Sc4Au2AgGa (R-3m)

The starting structure is a calculated one from the Alexandria database (agm004798584).

How was it computed?
Structure relaxed by r2SCAN in our DFT code. Also run on that structure: the hybrid HSE06 (our DFT code). Relaxed separately: PBEsol (our DFT code) and the machine-learned potential PET-OMat-S.

Computing times, on virtual CPUs of a shared AMD EPYC server
Method | k-points | One run
r2SCAN (our DFT code) | 10×10×10 | 89 s on 2 CPUs
r2SCAN (VASP) | 10×10×10 | not given
PBEsol (our DFT code) | 10×10×10 | 68 s on 1 CPU
HSE06 (our DFT code) | 10×10×10 | 2.1 min on 16 CPUs
PET-OMat-S | n/a | under 1 s on 1 CPU
One run is the wall time to compute the 8-atom cell from scratch, at fixed geometry with those k-points, plus any analysis of its bands, orbitals and charges, which differs between methods.

HSE06 tends to make a metal's bands too wide and its moments too large, so a GGA is often nearer to measurement. The density of states is a broadened average over interpolated bands, and can be 20% or more from the value at the Fermi level itself.

Where are the atoms?
The crystal is trigonal (R-3m). Its primitive cell in POSCAR format:
Sc4Au2AgGa
1.0
-4.7836 0 0
2.3918 -4.1428 0
2.3918 1.3809 7.8217
Sc Ga Ag Au
4 1 1 2
Direct
0.2528 0.1264 0.3791
0.7472 0.8736 0.6209
0.7524 0.3762 0.1287
0.2476 0.6238 0.8713
0 0.5 0.5
0 0 0
0.5035 0.2518 0.7553
0.4965 0.7482 0.2447

What is known of its stability?
At 0 K, PBEsol finds no imaginary vibration at the zone centre, though PET-OMat-S finds a vibration that is very soft or unstable.

What does the calculation predict?
Property | r2SCAN | HSE06 | PBEsol | PET-OMat-S
Formation energy (eV/atom) | −0.685 | n/a | −0.658 | −0.638
Volume per atom (Å³) | 19.38 | n/a | 18.88 | 19.75
Bulk modulus (GPa) | n/a | n/a | 104 | 90
Density of states at E_F (states/eV per atom) | 0.64 | 0.48 | 0.80 | n/a
Shear modulus (GPa) | n/a | n/a | 37 | 33
Debye temperature from elasticity (K) | n/a | n/a | 267 | 253
Highest phonon at Γ (cm⁻¹) | n/a | n/a | 215 | 204

It has no band gap in r2SCAN, and the states at the Fermi level are mainly Sc d. It has none in HSE06 either.